Relaxed structures: VS2

Sheets with different numbers of (001) layers were taken from layered VS2, stacked as in the bulk. Each sheet stands free in vacuum, and its atoms and in-plane lattice relaxed.

VS2 (Cmce), spin-polarized, relaxed in rev-vdW-DF2 (VASP):
{"group": "Cmce", "cell": {"a": 3.167, "b": 5.471, "c": 23.29}, "sites": [["S", "8f", 0, 0.1664, 0.3132], ["S", "8f", 0, 0.1671, 0.44], ["V", "8f", 0, 0.0004, 0.1232]]}

VS2 (Cmce), spin-polarized, relaxed in r2SCAN+D3(BJ) (VASP) (doubtful):
{"group": "Cmce", "cell": {"a": 3.173, "b": 5.482, "c": 24.039}, "sites": [["S", "8f", 0, 0.1674, 0.3149], ["S", "8f", 0, 0.1676, 0.4377], ["V", "8f", 0, 0.001, 0.1236]]}

A sheet of VS2 (Cmce), 1 layer, spin-polarized, relaxed in rev-vdW-DF2 (VASP):
3
Lattice="3.1559 -0.0038 0 -1.5747 2.735 0 0 0 15.9549" pbc="T T F"
S 1.185 0.226 6.487
V 1.187 2.048 7.976
S 1.185 0.226 9.464

A sheet of VS2 (Cmce), 1 layer, spin-polarized, relaxed in r2SCAN+D3(BJ) (VASP):
3
Lattice="3.1711 -0.0038 0 -1.5822 2.7482 0 0 0 15.9549" pbc="T T F"
S 1.191 0.227 6.494
V 1.193 2.058 7.976
S 1.191 0.227 9.457

A sheet of VS2 (Cmce), 2 layers, spin-polarized, relaxed in rev-vdW-DF2 (VASP):
6
Lattice="3.1539 -0.0004 0 -1.5707 2.735 0 0 0 21.8525" pbc="T T F"
S 1.186 0.226 6.448
V 1.189 2.05 7.943
S 1.182 0.228 9.422
S 1.974 1.596 12.43
V 0.398 0.682 13.91
S 1.977 1.594 15.404

A sheet of VS2 (Cmce), 2 layers, spin-polarized, relaxed in r2SCAN+D3(BJ) (VASP):
6
Lattice="3.1677 -0.0007 0 -1.5778 2.7468 0 0 0 21.8525" pbc="T T F"
S 1.19 0.228 6.386
V 1.194 2.059 7.868
S 1.189 0.228 9.346
S 1.984 1.601 12.506
V 0.399 0.686 13.984
S 1.984 1.601 15.467

A sheet of VS2 (Cmce), 3 layers, spin-polarized, relaxed in rev-vdW-DF2 (VASP):
9
Lattice="3.156 -0.0014 0 -1.5726 2.7363 0 0 0 27.6011" pbc="T T F"
S 1.172 0.234 6.419
V 1.175 2.059 7.915
S 1.167 0.237 9.392
S 1.985 1.59 12.395
V 0.407 0.677 13.882
S 1.987 1.588 15.358
S 0.404 2.505 18.208
V 0.4 0.681 19.678
S 0.404 2.505 21.178

A sheet of VS2 (Cmce), 4 layers, spin-polarized, relaxed in rev-vdW-DF2 (VASP):
12
Lattice="3.1557 -0.0002 0 -1.5715 2.7366 0 0 0 33.4988" pbc="T T F"
S 1.157 0.244 6.39
V 1.16 2.069 7.886
S 1.152 0.247 9.363
S 1.982 1.592 12.369
V 0.405 0.679 13.857
S 1.984 1.592 15.331
S 0.392 2.513 18.168
V 0.387 0.689 19.642
S 0.394 2.512 21.13
S -0.36 1.122 24.136
V 1.216 2.036 25.613
S -0.365 1.125 27.109
